Relaxed structures from a DFT study of Ru on Ga's site in GaAs (F-43m)

They can include metastable forms and reference structures, such as a clean host or a free molecule. Learned potentials proposed many of the starting structures, and made any amorphous part.

A periodic cell (As27Ga26Ru, net moment 1 μB), relaxed in DD-RSH-CAM:
54
Lattice="-8.502 0 8.502 0 8.502 8.502 -8.502 8.502 0" pbc="T T T"
Ga -2.831 0.032 2.821
Ga -2.828 5.643 2.819
Ga -8.504 5.694 2.832
Ga -8.499 11.305 2.825
Ga -5.635 8.49 2.872
As -4.256 4.248 4.248
As -7.081 7.083 4.267
As -9.925 9.924 4.262
Ga -2.874 8.498 5.63
Ga -5.687 0.032 5.674
Ga -2.836 2.851 5.67
Ga -5.686 5.643 5.678
Ga -8.508 8.5 5.672
Ga -5.681 11.348 5.67
As -7.104 4.218 7.089
As -9.921 7.081 7.087
As -4.274 7.085 7.071
As -12.746 9.923 7.082
As -7.093 9.925 7.086
As -9.921 12.773 7.084
Ru -8.509 0.051 8.499
Ga -14.179 5.695 8.506
Ga -8.509 5.653 8.499
Ga -2.831 5.702 8.488
Ga -11.337 8.5 8.5
Ga -5.68 8.5 8.499
Ga -14.188 11.302 8.506
Ga -2.836 11.307 8.48
Ga -8.507 11.351 8.5
As -9.917 4.218 9.905
As -12.741 7.082 9.927
As -7.095 7.081 9.911
As -15.583 9.809 9.933
As -9.922 9.925 9.912
As -4.269 9.925 9.915
As -12.763 12.761 9.91
As -7.093 12.773 9.916
As -9.857 15.656 9.863
Ga -5.675 5.674 11.331
Ga -8.509 8.5 11.326
Ga -11.338 11.347 11.325
Ga -5.679 11.352 11.327
As -9.935 7.085 12.733
As -7.092 9.926 12.736
As -15.596 12.762 12.748
As -12.761 15.6 12.749
As -12.759 9.95 12.751
As -9.93 12.763 12.75
Ga -8.516 5.701 14.172
Ga -8.529 11.309 14.166
Ga -11.345 14.178 14.167
As -9.939 9.834 15.564
As -12.759 12.761 15.584
As -15.649 15.655 15.651
